Pt4AgCu5 (Pmmm)

The starting structure is a calculated one from the Alexandria database (agm006032781).

How was it computed?
Structure relaxed by r2SCAN in our DFT code. Relaxed separately: the hybrid HSE06 (our DFT code), PBEsol (our DFT code) and the machine-learned potential MACE-MPA-0.

Computing times, on virtual CPUs of a shared AMD EPYC server
Method | k-points | One run
r2SCAN (our DFT code) | 13×10×3 | 1.7 min on 1 CPU
PBEsol (our DFT code) | 13×10×3 | 77 s on 1 CPU
revTPSS (VASP) | 13×10×3 | not given
MS-PBEl (VASP) | 13×10×3 | not given
HSE06 (our DFT code) | 12×10×3 | 46 s on 12 CPUs
HISS (our DFT code) | 12×10×3 | 41 s on 12 CPUs
MACE-MPA-0 | n/a | under 1 s on 1 CPU
One run is the wall time to compute the 10-atom cell from scratch, at fixed geometry with those k-points, plus any analysis of its bands, orbitals and charges, which differs between methods.

HSE06 tends to make a metal's bands too wide and its moments too large, so a GGA is often nearer to measurement. The density of states is a broadened average over interpolated bands, and can be 20% or more from the value at the Fermi level itself.

What does the calculation predict?
Property | Method and value
Formation energy (eV/atom) | r2SCAN gives −0.116, HSE06 gives −0.144, PBEsol gives −0.086, MACE-MPA-0 gives −0.102
Volume per atom (Å³) | r2SCAN gives 13.65, HSE06 gives 13.87, PBEsol gives 13.41, MACE-MPA-0 gives 14.10
Bulk modulus (GPa) | PBEsol gives 200, MACE-MPA-0 gives 150
Density of states within 0.4 eV of E_F (states/eV per atom) | r2SCAN gives 0.75, HSE06 gives 0.39, PBEsol gives 0.83
Shear modulus (GPa) | PBEsol gives 66, MACE-MPA-0 gives 56
Debye temperature from elasticity (K) | PBEsol gives 296, MACE-MPA-0 gives 273

It has no band gap in r2SCAN, and the states at the Fermi level are mainly Pt d and Cu d. It has none in HSE06 or HISS either.

What is known of its stability?
At 0 K, r2SCAN finds no imaginary vibration at the zone centre.

Where are the atoms?
Orthorhombic, Pmmm (No. 47), with a = 2.762 Å, b = 3.560 Å, c = 13.885 Å
Cu 1f (1/2, 1/2, 0), 2t (1/2, 1/2, 0.1974), 2t (1/2, 1/2, 0.3919)
Ag 1c (0, 0, 1/2)
Pt 2q (0, 0, 0.0984), 2q (0, 0, 0.2971)